Relaxed structures: Ti2VTa2C5

Biaxial strain was applied to Ti2VTa2C5 in the (0001) plane. Positive strain is tensile. Indices refer to the conventional cell of the ordered crystal (R-3m). The atoms and the rest of the lattice relaxed, so that the only stress is the imposed one.

Ti2VTa2C5 (R-3m), relaxed in r2SCAN:
{"group": "R-3m", "cell": {"a": 3.083, "c": 37.557}, "sites": [["C", "3a", 0, 0, 0], ["C", "6c", 0, 0, 0.1976], ["C", "6c", 0, 0, 0.4025], ["Ta", "6c", 0, 0, 0.2985], ["Ti", "6c", 0, 0, 0.1034], ["V", "3b", 0, 0, 0.5]]}

Ti2VTa2C5 (R-3m), -1.5% biaxial strain in the (0001) plane, relaxed in r2SCAN:
{"group": "R-3m", "cell": {"a": 3.036, "c": 37.892}, "sites": [["C", "3a", 0, 0, 0], ["C", "6c", 0, 0, 0.1976], ["C", "6c", 0, 0, 0.4027], ["Ta", "6c", 0, 0, 0.2985], ["Ti", "6c", 0, 0, 0.1033], ["V", "3b", 0, 0, 0.5]]}

Ti2VTa2C5 (R-3m), -1.5% biaxial strain in the (0001) plane, relaxed in PBEsol:
{"group": "R-3m", "cell": {"a": 3.018, "c": 37.661}, "sites": [["C", "3a", 0, 0, 0], ["C", "6c", 0, 0, 0.1974], ["C", "6c", 0, 0, 0.4031], ["Ta", "6c", 0, 0, 0.2984], ["Ti", "6c", 0, 0, 0.1033], ["V", "3b", 0, 0, 0.5]]}

Ti2VTa2C5 (R-3m), -0.75% biaxial strain in the (0001) plane, relaxed in r2SCAN:
{"group": "R-3m", "cell": {"a": 3.059, "c": 37.723}, "sites": [["C", "3a", 0, 0, 0], ["C", "6c", 0, 0, 0.1976], ["C", "6c", 0, 0, 0.4026], ["Ta", "6c", 0, 0, 0.2985], ["Ti", "6c", 0, 0, 0.1033], ["V", "3b", 0, 0, 0.5]]}

Ti2VTa2C5 (R-3m), -0.75% biaxial strain in the (0001) plane, relaxed in PBEsol:
{"group": "R-3m", "cell": {"a": 3.041, "c": 37.475}, "sites": [["C", "3a", 0, 0, 0], ["C", "6c", 0, 0, 0.1974], ["C", "6c", 0, 0, 0.403], ["Ta", "6c", 0, 0, 0.2984], ["Ti", "6c", 0, 0, 0.1034], ["V", "3b", 0, 0, 0.5]]}

Ti2VTa2C5 (R-3m), +0.75% biaxial strain in the (0001) plane, relaxed in r2SCAN:
{"group": "R-3m", "cell": {"a": 3.106, "c": 37.392}, "sites": [["C", "3a", 0, 0, 0], ["C", "6c", 0, 0, 0.1976], ["C", "6c", 0, 0, 0.4024], ["Ta", "6c", 0, 0, 0.2985], ["Ti", "6c", 0, 0, 0.1034], ["V", "3b", 0, 0, 0.5]]}

Ti2VTa2C5 (R-3m), +0.75% biaxial strain in the (0001) plane, relaxed in PBEsol:
{"group": "R-3m", "cell": {"a": 3.086, "c": 37.114}, "sites": [["C", "3a", 0, 0, 0], ["C", "6c", 0, 0, 0.1975], ["C", "6c", 0, 0, 0.4028], ["Ta", "6c", 0, 0, 0.2983], ["Ti", "6c", 0, 0, 0.1034], ["V", "3b", 0, 0, 0.5]]}

Ti2VTa2C5 (R-3m), +1.5% biaxial strain in the (0001) plane, relaxed in r2SCAN:
{"group": "R-3m", "cell": {"a": 3.129, "c": 37.23}, "sites": [["C", "3a", 0, 0, 0], ["C", "6c", 0, 0, 0.1977], ["C", "6c", 0, 0, 0.4023], ["Ta", "6c", 0, 0, 0.2984], ["Ti", "6c", 0, 0, 0.1034], ["V", "3b", 0, 0, 0.5]]}

Ti2VTa2C5 (R-3m), +1.5% biaxial strain in the (0001) plane, relaxed in PBEsol:
{"group": "R-3m", "cell": {"a": 3.109, "c": 36.936}, "sites": [["C", "3a", 0, 0, 0], ["C", "6c", 0, 0, 0.1975], ["C", "6c", 0, 0, 0.4027], ["Ta", "6c", 0, 0, 0.2983], ["Ti", "6c", 0, 0, 0.1035], ["V", "3b", 0, 0, 0.5]]}

Ti2VTa2C5 (R-3m), +1.5% biaxial strain in the (0001) plane, other dimensions held, relaxed in r2SCAN:
{"group": "R-3m", "cell": {"a": 3.129, "c": 37.556}, "sites": [["C", "3a", 0, 0, 0], ["C", "6c", 0, 0, 0.1977], ["C", "6c", 0, 0, 0.4022], ["Ta", "6c", 0, 0, 0.2985], ["Ti", "6c", 0, 0, 0.1034], ["V", "3b", 0, 0, 0.5]]}

Ti2VTa2C5 (R-3m), +1.5% biaxial strain in the (0001) plane, other dimensions held, relaxed in PBEsol:
{"group": "R-3m", "cell": {"a": 3.109, "c": 37.293}, "sites": [["C", "3a", 0, 0, 0], ["C", "6c", 0, 0, 0.1975], ["C", "6c", 0, 0, 0.4026], ["Ta", "6c", 0, 0, 0.2984], ["Ti", "6c", 0, 0, 0.1034], ["V", "3b", 0, 0, 0.5]]}
